Relaxed structures: Sr2InSbN4

Films of Sr2InSbN4 with (100) faces were cut to different thicknesses. Each has the bulk's composition, and bare surfaces. Indices refer to the conventional cell of the ordered crystal (C2/m). The in-plane lattice was held at the bulk's, and all atoms relaxed.

Sr2InSbN4 (C2/m), relaxed in PBE (GPAW):
{"group": "C2/m", "cell": {"a": 11.773, "b": 3.453, "c": 5.95, "beta": 100.74}, "sites": [["In", "2c", 0, 0, 0.5], ["N", "4i", 0.1032, 0, 0.8836], ["N", "4i", 0.1034, 0.5, 0.345], ["Sb", "2b", 0, 0.5, 0], ["Sr", "4i", 0.2432, 0.5, 0.7431]]}

The (100) surface of Sr2InSbN4 (C2/m), 5.8 Å film, relaxed in PBE (GPAW):
8
Lattice="3.4528 0 0 0 5.9496 0 0 0 18.6293" pbc="T T F"
Sr 0 4.939 6.78
N 1.726 0.163 8.053
N 0 2.951 8.23
Sb 0 1.094 9.315
In 1.726 4.069 9.315
N 0 5.187 10.4
N 1.726 2.025 10.576
Sr 0 3.199 11.85

The (100) surface of Sr2InSbN4 (C2/m), 11.6 Å film, relaxed in PBE (GPAW):
16
Lattice="3.4528 0 0 0 5.9496 0 0 0 24.4173" pbc="T T F"
Sr 0 4.921 6.797
N 1.726 0.151 8.052
N 0 2.998 8.227
Sb 0 1.152 9.264
In 1.726 4.045 9.374
N 1.726 1.989 10.504
N 0 5.26 10.506
Sr 0 3.147 12.145
Sr 1.726 0.136 12.272
N 0 1.294 13.914
N 1.726 3.972 13.911
In 0 5.187 15.043
Sb 1.726 2.13 15.153
N 1.726 0.284 16.191
N 0 3.131 16.365
Sr 1.726 4.311 17.62

The (100) surface of Sr2InSbN4 (C2/m), 17.4 Å film, relaxed in PBE (GPAW):
24
Lattice="3.4528 0 0 0 5.9496 0 0 0 30.2054" pbc="T T F"
Sr 0 4.915 6.801
N 1.726 0.147 8.052
N 0 2.99 8.225
Sb 0 1.146 9.266
In 1.726 4.039 9.372
N 1.726 1.986 10.507
N 0 5.253 10.502
Sr 0 3.147 12.135
Sr 1.726 0.127 12.278
N 0 1.269 13.911
N 1.726 4.012 13.903
Sb 1.726 2.188 15.103
In 0 5.163 15.103
N 1.726 0.364 16.303
N 0 3.108 16.294
Sr 1.726 4.25 17.927
Sr 0 1.23 18.07
N 1.726 2.391 19.699
N 0 5.073 19.703
In 1.726 0.338 20.833
Sb 0 3.231 20.94
N 0 1.386 21.981
N 1.726 4.229 22.154
Sr 0 5.411 23.405
